MgCdZn2O4 (Imm2)

MgCdZn2O4 was modelled from MgZnO2 (P4/mmm; itself made from MgO by substitution) by making a 1 + 1 superlattice of Mg and Cd (001) planes, then rearranging the Mg and Zn atoms into a pattern of space group Imm2.

Method
We optimised the atoms and lattice with plane-wave LDA in VASP, keeping the symmetry. We then ran the hybrid HSE06+D3(BJ) (VASP) on the result. For comparison we relaxed it with the machine-learned potential MACE-MPA-0.

Computing times, on virtual CPUs of a shared server
Method | k-points | One run
LDA (VASP) | 6×6×6 | 4.1 min on 4 CPUs
mBJ (VASP) | 6×6×6 | 5.1 min on 6 CPUs
HSE06+D3(BJ) (VASP) | 3×3×3 | 18 min on 12 CPUs
MACE-MPA-0 | n/a | 1 s on 1 CPU
One run is the wall time to compute the 16-atom cell from scratch, at fixed geometry with those k-points, plus any analysis of its bands, orbitals and charges, which differs between methods.

The HSE06+D3(BJ) k-mesh misses a band edge, which was reached by a step of 0.39 eV along the LDA bands.

Structure
The crystal is orthorhombic (Imm2). Its primitive cell in fractional coordinates:
a, b, c = 4.294, 4.271, 9.578 Å; α, β, γ = 102.88°, 102.96°, 90°
O 0.1028 0.1028 0.2057
O 0.6475 0.6475 0.295
O 0.3746 0.3746 0.7492
O 0.876 0.876 0.7521
O 0.9895 0.4895 0.979
O 0.488 0.988 0.976
O 0.2613 0.7613 0.5227
O 0.7606 0.2606 0.5213
Cd 0.127 0.627 0.2541
Cd 0.6233 0.1233 0.2466
Mg 0.3744 0.8744 0.7488
Mg 0.9914 0.9914 0.9828
Zn 0.875 0.375 0.7499
Zn 0.4864 0.4864 0.9728
Zn 0.2628 0.2628 0.5257
Zn 0.7592 0.7592 0.5184

Stability
At 0 K, MACE-MPA-0 finds it unstable, with imaginary vibration in a supercell of 64 atoms (down to 89i cm⁻¹).

Properties
Band gap (eV): LDA gives 0.42, HSE06+D3(BJ) gives 1.99
Formation energy (eV/atom): LDA gives −1.841, MACE-MPA-0 gives −1.660
Volume per atom (Å³): LDA gives 10.42, MACE-MPA-0 gives 11.54
Bulk modulus (GPa): MACE-MPA-0 gives 100

In LDA the gap is indirect; the valence edge is mainly O p and Cd d; the conduction edge is mainly Zn s and O s.